Relaxed structures: CdZn3Se3Te

In CdZn3Se3Te, a fraction x of the Zn atoms was replaced by Hg. Every composition used one cell of 8 atoms with 3 of these sites, and the atoms and the lattice relaxed.

CdZn3Se3Te (Cm), relaxed in r2SCAN (our DFT code):
{"group": "Cm", "cell": {"a": 15.514, "b": 4.14, "c": 7.207, "beta": 117.62}, "sites": [["Cd", "2a", 0.012, 0, 0.6655], ["Se", "2a", 0.1814, 0.5, 0.3472], ["Se", "2a", 0.2015, 0, 0.8735], ["Se", "2a", 0.4359, 0.5, 0.2568], ["Te", "2a", 0.4275, 0, 0.7707], ["Zn", "2a", 0.2379, 0, 0.5686], ["Zn", "2a", 0.2541, 0.5, 0.0931], ["Zn", "2a", 0.4997, 0, 0.1746]]}

CdZn3Se3Te (Cm), relaxed in WC (SIESTA):
{"group": "Cm", "cell": {"a": 15.552, "b": 4.157, "c": 7.23, "beta": 117.69}, "sites": [["Cd", "2a", 0.0122, 0, 0.6683], ["Se", "2a", 0.1814, 0.5, 0.3456], ["Se", "2a", 0.2016, 0, 0.8724], ["Se", "2a", 0.4366, 0.5, 0.26], ["Te", "2a", 0.4276, 0, 0.7699], ["Zn", "2a", 0.2369, 0, 0.566], ["Zn", "2a", 0.2542, 0.5, 0.0929], ["Zn", "2a", 0.4995, 0, 0.175]]}

CdZn2HgSe3Te (Cm), relaxed in r2SCAN (our DFT code):
{"group": "Cm", "cell": {"a": 15.776, "b": 4.225, "c": 7.383, "beta": 117.43}, "sites": [["Cd", "2a", 0.0044, 0, 0.3484], ["Hg", "2a", 0.2563, 0.5, 0.4145], ["Se", "2a", 0.1819, 0.5, 0.0018], ["Se", "2a", 0.1914, 0, 0.5376], ["Se", "2a", 0.4475, 0.5, 0.6316], ["Te", "2a", 0.4266, 0, 0.0801], ["Zn", "2a", 0.0039, 0.5, 0.8318], ["Zn", "2a", 0.238, 0, 0.9042]]}

CdZn2HgSe3Te (Cm), relaxed in PBEsol (our DFT code):
{"group": "Cm", "cell": {"a": 15.674, "b": 4.193, "c": 7.33, "beta": 117.57}, "sites": [["Cd", "2a", 0.0041, 0, 0.348], ["Hg", "2a", 0.2559, 0.5, 0.4154], ["Se", "2a", 0.1825, 0.5, 0.0033], ["Se", "2a", 0.1912, 0, 0.5373], ["Se", "2a", 0.4472, 0.5, 0.6306], ["Te", "2a", 0.4267, 0, 0.0791], ["Zn", "2a", 0.0043, 0.5, 0.8313], ["Zn", "2a", 0.238, 0, 0.9049]]}

CdZn2HgSe3Te (Cm), relaxed in r2SCANh (our DFT code):
{"group": "Cm", "cell": {"a": 15.759, "b": 4.22, "c": 7.37, "beta": 117.47}, "sites": [["Cd", "2a", 0.0046, 0, 0.3483], ["Hg", "2a", 0.2562, 0.5, 0.415], ["Se", "2a", 0.182, 0.5, 0.0027], ["Se", "2a", 0.1916, 0, 0.5372], ["Se", "2a", 0.4472, 0.5, 0.6305], ["Te", "2a", 0.4267, 0, 0.0803], ["Zn", "2a", 0.0037, 0.5, 0.8313], ["Zn", "2a", 0.238, 0, 0.9045]]}

CdZn2HgSe3Te (Cm), relaxed in HSE06 (our DFT code):
{"group": "Cm", "cell": {"a": 15.836, "b": 4.245, "c": 7.402, "beta": 117.62}, "sites": [["Cd", "2a", 0.004, 0, 0.3474], ["Hg", "2a", 0.2555, 0.5, 0.417], ["Se", "2a", 0.1828, 0.5, 0.0047], ["Se", "2a", 0.1913, 0, 0.5362], ["Se", "2a", 0.4465, 0.5, 0.6286], ["Te", "2a", 0.4275, 0, 0.0804], ["Zn", "2a", 0.0041, 0.5, 0.8306], ["Zn", "2a", 0.2384, 0, 0.9052]]}

CdZn2HgSe3Te (Cm), relaxed in WC (SIESTA):
{"group": "Cm", "cell": {"a": 15.823, "b": 4.244, "c": 7.402, "beta": 117.64}, "sites": [["Cd", "2a", 0.0038, 0, 0.3458], ["Hg", "2a", 0.2565, 0.5, 0.4178], ["Se", "2a", 0.183, 0.5, 0.0057], ["Se", "2a", 0.191, 0, 0.5357], ["Se", "2a", 0.4478, 0.5, 0.6295], ["Te", "2a", 0.4266, 0, 0.0799], ["Zn", "2a", 0.0045, 0.5, 0.8315], ["Zn", "2a", 0.2367, 0, 0.9041]]}

CdZnHg2Se3Te (Cm), relaxed in PBEsol (our DFT code):
{"group": "Cm", "cell": {"a": 16.029, "b": 4.294, "c": 7.435, "beta": 117.53}, "sites": [["Cd", "2a", 0.0065, 0, 0.3516], ["Hg", "2a", 0.0056, 0.5, 0.8369], ["Hg", "2a", 0.2505, 0.5, 0.4106], ["Se", "2a", 0.1907, 0, 0.5367], ["Se", "2a", 0.1921, 0.5, 0.0071], ["Se", "2a", 0.4374, 0.5, 0.6063], ["Te", "2a", 0.4262, 0, 0.0966], ["Zn", "2a", 0.241, 0, 0.9042]]}

CdZnHg2Se3Te (Cm), relaxed in r2SCANh (our DFT code):
{"group": "Cm", "cell": {"a": 16.111, "b": 4.328, "c": 7.467, "beta": 117.53}, "sites": [["Cd", "2a", 0.0065, 0, 0.3514], ["Hg", "2a", 0.005, 0.5, 0.8385], ["Hg", "2a", 0.2515, 0.5, 0.4105], ["Se", "2a", 0.1909, 0, 0.5356], ["Se", "2a", 0.1916, 0.5, 0.0059], ["Se", "2a", 0.4377, 0.5, 0.6074], ["Te", "2a", 0.426, 0, 0.0977], ["Zn", "2a", 0.2409, 0, 0.9031]]}

CdZnHg2Se3Te (Cm), relaxed in HSE06 (our DFT code):
{"group": "Cm", "cell": {"a": 16.152, "b": 4.348, "c": 7.497, "beta": 117.59}, "sites": [["Cd", "2a", 0.0058, 0, 0.35], ["Hg", "2a", 0.0049, 0.5, 0.8361], ["Hg", "2a", 0.2512, 0.5, 0.4125], ["Se", "2a", 0.1907, 0, 0.5351], ["Se", "2a", 0.1916, 0.5, 0.0081], ["Se", "2a", 0.4377, 0.5, 0.607], ["Te", "2a", 0.4269, 0, 0.0969], ["Zn", "2a", 0.2412, 0, 0.9043]]}

CdZnHg2Se3Te (Cm), relaxed in WC (SIESTA):
{"group": "Cm", "cell": {"a": 16.175, "b": 4.348, "c": 7.52, "beta": 117.7}, "sites": [["Cd", "2a", 0.0053, 0, 0.6576], ["Hg", "2a", 0.0062, 0.5, 0.1784], ["Hg", "2a", 0.2481, 0.5, 0.0874], ["Se", "2a", 0.1902, 0, 0.8447], ["Se", "2a", 0.193, 0.5, 0.3779], ["Se", "2a", 0.4361, 0.5, 0.2661], ["Te", "2a", 0.4286, 0, 0.759], ["Zn", "2a", 0.2424, 0, 0.5789]]}

CdHg3Se3Te (Cm), relaxed in r2SCAN (our DFT code):
{"group": "Cm", "cell": {"a": 16.406, "b": 4.44, "c": 7.667, "beta": 117.79}, "sites": [["Cd", "2a", 0.4884, 0.5, 0.6413], ["Hg", "2a", 0.0052, 0.5, 0.1802], ["Hg", "2a", 0.2516, 0, 0.5939], ["Hg", "2a", 0.2552, 0.5, 0.083], ["Se", "2a", 0.0638, 0, 0.4014], ["Se", "2a", 0.3062, 0.5, 0.474], ["Se", "2a", 0.3181, 0, 0.9877], ["Te", "2a", 0.0616, 0.5, 0.8885]]}

CdHg3Se3Te (Cm), relaxed in PBEsol (our DFT code):
{"group": "Cm", "cell": {"a": 16.26, "b": 4.401, "c": 7.602, "beta": 117.81}, "sites": [["Cd", "2a", 0.0109, 0, 0.358], ["Hg", "2a", 0.2445, 0, 0.9155], ["Hg", "2a", 0.2485, 0.5, 0.4069], ["Hg", "2a", 0.4958, 0, 0.8206], ["Se", "2a", 0.1824, 0.5, 0.0131], ["Se", "2a", 0.1935, 0, 0.5254], ["Se", "2a", 0.4361, 0.5, 0.5994], ["Te", "2a", 0.4383, 0, 0.1111]]}

CdHg3Se3Te (Cm), relaxed in r2SCANh (our DFT code):
{"group": "Cm", "cell": {"a": 16.37, "b": 4.423, "c": 7.65, "beta": 117.83}, "sites": [["Cd", "2a", 0.0112, 0, 0.3582], ["Hg", "2a", 0.2444, 0, 0.9158], ["Hg", "2a", 0.2489, 0.5, 0.4071], ["Hg", "2a", 0.4954, 0, 0.8209], ["Se", "2a", 0.1822, 0.5, 0.0132], ["Se", "2a", 0.1936, 0, 0.5254], ["Se", "2a", 0.4364, 0.5, 0.5992], ["Te", "2a", 0.4379, 0, 0.1102]]}

CdHg3Se3Te (Cm), relaxed in HSE06 (our DFT code):
{"group": "Cm", "cell": {"a": 16.384, "b": 4.439, "c": 7.659, "beta": 117.72}, "sites": [["Cd", "2a", 0.0099, 0, 0.3554], ["Hg", "2a", 0.2446, 0, 0.916], ["Hg", "2a", 0.2491, 0.5, 0.4092], ["Hg", "2a", 0.4959, 0, 0.821], ["Se", "2a", 0.1829, 0.5, 0.0142], ["Se", "2a", 0.193, 0, 0.5245], ["Se", "2a", 0.4367, 0.5, 0.6003], ["Te", "2a", 0.4379, 0, 0.1094]]}

CdHg3Se3Te (Cm), relaxed in WC (SIESTA):
{"group": "Cm", "cell": {"a": 16.372, "b": 4.456, "c": 7.694, "beta": 118.03}, "sites": [["Cd", "2a", 0.4879, 0.5, 0.6399], ["Hg", "2a", 0.0062, 0.5, 0.1845], ["Hg", "2a", 0.2542, 0.5, 0.0794], ["Hg", "2a", 0.2545, 0, 0.5969], ["Se", "2a", 0.0651, 0, 0.4038], ["Se", "2a", 0.3044, 0.5, 0.4701], ["Se", "2a", 0.3183, 0, 0.9888], ["Te", "2a", 0.0594, 0.5, 0.8864]]}
